Relaxed structures: MnRh2Sn

In MnRh2Sn, every Rh atom was replaced by Ni or Ag. Each began in the structure of MnRh2Sn, and the atoms and the lattice relaxed within its symmetry.

MnAg2Sn (Fm-3m), held on the lattice of MnRh2Sn, spin-polarized, relaxed in PBE:
{"group": "Fm-3m", "cell": {"a": 6.292}, "sites": [["Ag", "8c", 0.25, 0.25, 0.25], ["Mn", "4a", 0, 0, 0], ["Sn", "4b", 0, 0, 0.5]]}
